AlB7N4P4 (Cm)

The starting structure is that of BN (P-6m2), with 1/8 of the B replaced by Al and 1/2 of the N replaced by P in one ordered arrangement.

Method
r2SCAN+D3(BJ): meta-GGA DFT (our DFT code), gave the structure
rVV10: plane-wave DFT (our DFT code), relaxed for itself

Computing times, on virtual CPUs of a shared AMD EPYC server
Method | k-points | One run
r2SCAN+D3(BJ) (our DFT code) | 11×6×11 | 1.9 min on 2 CPUs
r2SCAN+D3(BJ) (VASP) | 11×6×11 | not given
rVV10 (our DFT code) | 11×6×11 | 2.6 min on 1 CPU
r2SCAN+D4 (VASP) | 11×6×11 | not given
OFR2 (VASP) | 11×6×11 | not given
HSE06+D3(BJ) (our DFT code) | 10×6×10 | 1.9 min on 12 CPUs
One run is the wall time to compute the 16-atom cell from scratch, at fixed geometry with those k-points, plus any analysis of its bands, orbitals and charges, which differs between methods.

The formation energy's elemental references include orthorhombic P. The density of states is a broadened average over interpolated bands, and can be 20% or more from the value at the Fermi level itself.

Structure
The crystal is monoclinic (Cm). Its primitive cell in POSCAR format:
AlB7N4P4
1.0
0 2.6105 0
-0.5938 0 4.9985
12.7355 -1.3053 5.2077
B N Al P
7 4 1 4
Direct
0.9928 0.9824 0.9855
0.6024 0.9625 0.2048
0.5104 0.5344 0.0209
0.1212 0.5123 0.2423
0.7305 0.472 0.4611
0.2125 0.9244 0.4251
0.8885 0.6997 0.777
0.0074 0.6674 0.0149
0.6154 0.648 0.2307
0.224 0.6134 0.4479
0.4017 0.7919 0.8034
0.4193 0.1229 0.8385
0.5292 0.1346 0.0585
0.1393 0.1097 0.2786
0.852 0.4206 0.7039
0.7534 0.0704 0.5069

Properties
Property | Method and value
Formation energy (eV/atom) | r2SCAN+D3(BJ) gives −0.407, rVV10 gives −0.368
Volume per atom (Å³) | r2SCAN+D3(BJ) gives 10.89, rVV10 gives 11.23
Density of states within 0.4 eV of E_F (states/eV per atom) | r2SCAN+D3(BJ) gives 0.06, rVV10 gives 0.08

It has no band gap in r2SCAN+D3(BJ), and the states at the Fermi level are mainly P p and B p. It has none in HSE06+D3(BJ) either.